Crystal record: AgLi2F3 (I4/mmm)

AgLi2F3 was modelled from NaLi2F3 (I4/mmm; itself made from LiF by substitution) by replacing Na by Ag.

We optimised the atoms and lattice with plane-wave PBE in VASP, keeping the symmetry. We then ran the hybrid HSE06@PBE (GPAW) and r2SCAN (GPAW) on the result. For comparison we relaxed it with the machine-learned potential PET-MAD-S 1.6.

Computing times, on virtual CPUs of a shared server
Method | k-points | One run
PBE (VASP) | 12×12×12 | not given
r2SCAN (GPAW) | 12×12×12 | 10 min on 8 CPUs
HSE06@PBE (GPAW) | 7×7×7 | 29 min on 8 CPUs
PET-MAD-S 1.6 | n/a | under 1 s on 1 CPU
One run is the wall time to compute the 6-atom cell from scratch, at fixed geometry with those k-points, plus any analysis of its bands, orbitals and charges, which differs between methods.

A machine-learned potential finds that this structure, once disturbed, distorts and gains at least 95 meV per atom.

Property | Method and value
Band gap (eV) | PBE gives 1.13, HSE06@PBE gives 2.87, r2SCAN gives 1.58
Formation energy (eV/atom) | PBE gives −2.143, PET-MAD-S 1.6 gives −2.336
Volume per atom (Å³) | PBE gives 12.21, PET-MAD-S 1.6 gives 11.74
Harmonic-mean electron mass (m_e) | PBE gives 0.713
Harmonic-mean hole mass (m_e) | PBE gives 1.21

In PBE the gap is indirect; the valence edge is mainly Ag d and F p.

At 0 K, PET-MAD-S 1.6 finds it unstable, with imaginary vibration at the zone centre (down to 200i cm⁻¹).

The crystal is tetragonal (I4/mmm). Its primitive cell in fractional coordinates:
a, b, c = 3.352, 3.352, 6.94 Å; α, β, γ = 103.97°, 76.03°, 90°
Li 0.6742 0.3258 0.6516
Li 0.3258 0.6742 0.3484
F 0.5 0.5 0
F 0.8164 0.1836 0.3672
F 0.1836 0.8164 0.6328
Ag 0 0 0

Li has 6 F at 1.85 to 2.37 Å; Ag has 6 F at 2.37 to 2.40 Å.